Crystal record: Nb3W3Al2 (Pmm2)

This crystal was modelled from Nb3Mo3Al2 (Pmm2; itself made from Mo3Al by substitution) by replacing Mo by W.

How was it computed?
r2SCAN: meta-GGA DFT (VASP), gave the structure
PET-MAD-S 1.6: machine-learned potential, relaxed for itself
LDA: plane-wave DFT (VASP), relaxed for itself

Computing times, on virtual CPUs of a shared server
Method | k-points | One run
r2SCAN (VASP) | 7×7×7 | not given
r2SCAN (GPAW) | 7×7×7 | 4 min on 8 CPUs
LDA (VASP) | 7×7×7 | not given
rSCAN (VASP) | 7×7×7 | not given
PET-MAD-S 1.6 | n/a | under 1 s on 1 CPU
One run is the wall time to compute the 8-atom cell from scratch, at fixed geometry with those k-points, plus any analysis of its bands, orbitals and charges, which differs between methods.

The density of states is a broadened average over interpolated bands, and can be 20% or more from the value at the Fermi level itself.

Where are the atoms?
The crystal is orthorhombic (Pmm2). Its primitive cell in POSCAR format:
Nb3W3Al2
1.0
0 5.1101 0
5.0187 0 0
0 0 -5.0786
Al Nb W
2 3 3
Direct
0 0 0.0013
0.5 0.5 0.4991
0 0.5 0.7478
0.5 0.2476 0.0018
0.5 0.7524 0.0018
0 0.5 0.2527
0.7505 0 0.4977
0.2495 0 0.4977

What does the calculation predict?
Property | r2SCAN | PET-MAD-S 1.6 | LDA
Formation energy (eV/atom) | −0.163 | −0.143 | −0.147
Volume per atom (Å³) | 16.28 | 16.29 | 15.75
Bulk modulus (GPa) | n/a | 174 | n/a
Density of states at E_F (states/eV per atom) | 0.85 | n/a | 0.86

It has no band gap in r2SCAN, and the states at the Fermi level are mainly Nb d and W d.

What is known of its stability?
At 0 K, PET-MAD-S 1.6 finds no imaginary vibration in a supercell of 64 atoms.